Relaxed structures: TiP2S6

One point defect at a time was put into TiP2S6: P-on-S antisite (site 2 of 3); Ti interstitial. The perfect cell has 36 atoms. Its lattice was held, and the atoms relaxed.

TiP2S6 (Fdd2), relaxed in PBEsol (VASP):
{"group": "Fdd2", "cell": {"a": 7.813, "b": 11.292, "c": 21.004}, "sites": [["P", "16b", 0.1093, 0.4365, 0.9374], ["S", "16b", 0.015, 0.2707, 0.9265], ["S", "16b", 0.0215, 0.2864, 0.1142], ["S", "16b", 0.0285, 0.2256, 0.7724], ["Ti", "8a", 0, 0, 0.6013]]}

A neutral P-on-S antisite (site 2 of 3) in TiP2S6 (Fdd2), 36-atom cell, spin-polarized, relaxed in PBEsol (VASP):
36
Lattice="7.8135 0 0 0 11.292 0 0 5.646 10.5022" pbc="T T T"
S 2.2 0.315 0.439
S 5.661 11.041 0.447
S 1.746 5.332 0.495
S 6.069 5.78 0.456
Ti 7.801 5.608 2.133
Ti 3.927 11.317 2.106
S 4.073 8.896 2.349
S 3.736 2.424 2.411
S 7.642 8.031 2.357
S 0.152 3.212 2.472
S 5.925 5.43 3.678
S 1.812 5.866 3.723
S 2.07 11.065 3.662
S 5.75 11.539 3.699
P 1.092 7.75 3.903
P 2.803 9.19 3.886
P 6.691 3.577 4.006
P 4.998 13.406 3.959
S 0.229 8.226 5.689
S 3.685 8.758 5.672
S 4.097 13.791 5.745
P 7.624 3.367 5.912
Ti 1.968 8.482 7.341
Ti 5.779 14.026 7.457
S 6.035 5.18 7.606
S 1.812 6.07 7.616
S 5.775 11.629 7.608
S 2.144 10.893 7.657
S 3.822 8.258 8.908
S 0.149 8.69 8.94
S 3.955 14.382 9.006
S 7.617 13.864 9.071
P 4.772 4.936 9.174
P 3.077 6.393 9.154
P 0.889 10.558 9.199
P 6.971 11.958 9.212

A neutral Ti interstitial in TiP2S6 (Fdd2), 36-atom cell, spin-polarized, relaxed in PBEsol (VASP):
{"group": "C2", "cell": {"a": 11.292, "b": 21.004, "c": 7.813, "beta": 90.0}, "sites": [["P", "4c", 0.0571, 0.0561, 0.6128], ["P", "4c", 0.0696, 0.5699, 0.1074], ["P", "4c", 0.1729, 0.3117, 0.834], ["P", "4c", 0.2059, 0.8123, 0.39], ["S", "4c", 0.0042, 0.3151, 0.7416], ["S", "4c", 0.0113, 0.1408, 0.7364], ["S", "4c", 0.0148, 0.9746, 0.737], ["S", "4c", 0.0317, 0.4825, 0.2165], ["S", "4c", 0.0432, 0.8123, 0.2874], ["S", "4c", 0.0491, 0.6411, 0.279], ["S", "4c", 0.2089, 0.3884, 0.9799], ["S", "4c", 0.2149, 0.8861, 0.5528], ["S", "4c", 0.2182, 0.2302, 0.9568], ["S", "4c", 0.2247, 0.0654, 0.5265], ["S", "4c", 0.2279, 0.2277, 0.4983], ["S", "4c", 0.2356, 0.5799, 0.0118], ["Ti", "2a", 0, 0.407, 0], ["Ti", "2b", 0, 0.2247, 0.5], ["Ti", "2b", 0, 0.8984, 0.5], ["Ti", "4c", 0.237, 0.1496, 0.7393]]}
